Relaxed structures: V2O5

In V2O5, one V atom in 8 was replaced by Ni or Ga. All runs used one cell of 28 atoms, in which the atoms and the lattice relaxed.

V2O5 (Pmmn), relaxed in OFR2 (VASP):
{"group": "Pmmn", "origin": 2, "cell": {"a": 3.541, "b": 11.601, "c": 4.214}, "sites": [["O", "2a", 0.25, 0.25, 0.0068], ["O", "4e", 0.25, 0.1032, 0.4889], ["O", "4e", 0.25, 0.5684, 0.9963], ["V", "4e", 0.25, 0.1018, 0.1106]]}

Ga substituting for V in V2O5 (Pmmn), 1 in 8, spin-polarized, relaxed in r2SCAN (VASP) (doubtful: two programs disagree under PBEsol):
28
Lattice="0.0435 4.1737 3.5476 -0.0435 -4.1737 3.5476 11.7293 0.1219 0" pbc="T T T"
O 2.139 0.118 1.637
O 9.591 0.008 1.741
V 4.161 0.498 1.69
V 7.61 0.478 1.741
O 7.614 2.07 1.729
O 5.883 0.075 1.76
O 4.118 -2.09 1.959
O 9.872 -2.087 3.511
O 1.666 -1.858 3.511
V 9.973 -0.493 3.511
O 11.678 -0.195 3.511
O 8.006 0.056 3.511
Ga 1.755 0.197 3.511
O 3.743 0.281 3.511
O 1.64 2.131 3.511
O 10.163 2.211 3.511
V 1.733 3.775 3.511
V 10.032 3.799 3.511
O 3.847 4.065 3.511
O 8.046 4.189 3.511
O 4.118 -2.09 5.064
O 9.591 0.008 5.282
O 5.883 0.075 5.263
V 4.161 0.498 5.333
V 7.61 0.478 5.282
O 7.614 2.07 5.294
O 2.139 0.118 5.386
O 11.724 0.138 7.059

Ga substituting for V in V2O5 (Pmmn), 1 in 8, spin-polarized, relaxed in PBEsol (VASP) (doubtful: two programs disagree under PBEsol):
28
Lattice="0.0246 3.9557 3.5744 -0.0246 -3.9557 3.5744 11.8637 0.0609 0" pbc="T T T"
O 9.684 -0.004 1.748
O 2.184 0.06 1.684
V 4.213 0.418 1.734
O 4.186 -1.934 1.815
O 5.948 0.059 1.752
V 7.691 0.402 1.751
O 11.825 -3.855 3.538
O 1.786 -2.045 3.538
O 9.978 -2.03 3.538
V 10.097 -0.422 3.538
O 11.778 -0.184 3.538
Ga 1.769 -0.018 3.538
O 3.796 0.116 3.538
O 8.083 0.077 3.538
O 1.676 1.996 3.538
O 10.227 2.015 3.538
V 1.734 3.643 3.538
V 10.113 3.616 3.538
O 8.117 3.924 3.538
O 7.676 -1.953 5.278
O 4.186 -1.934 5.261
O 9.684 -0.004 5.328
O 5.948 0.059 5.324
V 4.213 0.418 5.342
V 7.691 0.402 5.325
O 2.184 0.06 5.392
O 7.701 2.002 5.373
O 3.809 -0.013 7.112

Ga substituting for V in V2O5 (Pmmn), 1 in 8, spin-polarized, relaxed in OFR2 (VASP):
28
Lattice="0.0443 4.0506 3.5524 -0.0443 -4.0506 3.5524 11.7862 0.12 0" pbc="T T T"
O 9.632 0.008 1.739
O 2.156 0.119 1.651
V 4.184 0.483 1.698
V 7.643 0.456 1.738
O 5.912 0.081 1.76
O 4.142 -1.972 1.932
O 9.901 -2.052 3.516
O 1.707 -1.924 3.516
V 10.021 -0.452 3.516
O 11.732 -0.204 3.516
Ga 1.773 0.113 3.516
O 8.05 0.09 3.516
O 3.767 0.257 3.516
O 1.639 2.066 3.516
O 10.227 2.09 3.516
V 1.728 3.71 3.516
V 10.078 3.686 3.516
O 3.855 3.969 3.516
O 8.085 4.033 3.516
O 4.142 -1.972 5.1
O 7.611 -1.996 5.246
O 9.632 0.008 5.293
O 5.912 0.081 5.272
V 4.184 0.483 5.334
V 7.643 0.456 5.295
O 7.655 2.054 5.338
O 2.156 0.119 5.381
O 11.762 0.16 7.069

Ga substituting for V in V2O5 (Pmmn), 1 in 8, spin-polarized, relaxed in HSE06 (VASP) (doubtful: it relaxed to a cell whose proportions differ from the given one's by over 8%):
28
Lattice="0.0105 4.4728 3.5322 -0.0105 -4.4728 3.5322 11.5367 0.0398 0" pbc="T T T"
O 2.098 0.025 1.636
O 9.419 -0.021 1.713
V 4.084 0.465 1.677
V 7.485 0.487 1.737
O 7.442 2.049 1.732
O 5.775 0.002 1.765
O 4.079 -2.451 1.984
O 9.844 -2.097 3.496
O 1.831 -2.003 3.496
V 9.824 -0.522 3.496
O 7.869 0.027 3.496
O 11.436 -0.032 3.496
Ga 1.682 0.318 3.496
O 3.647 0.265 3.496
O 1.639 2.29 3.496
O 9.867 2.452 3.496
V 1.706 3.924 3.496
V 9.813 4.011 3.496
O 3.745 4.284 3.496
O 0.046 4.407 3.496
O 4.079 -2.451 5.008
O 5.775 0.002 5.227
O 9.419 -0.021 5.279
V 4.084 0.465 5.316
V 7.485 0.487 5.256
O 7.442 2.049 5.261
O 2.098 0.025 5.356
O 7.843 0.011 7.028
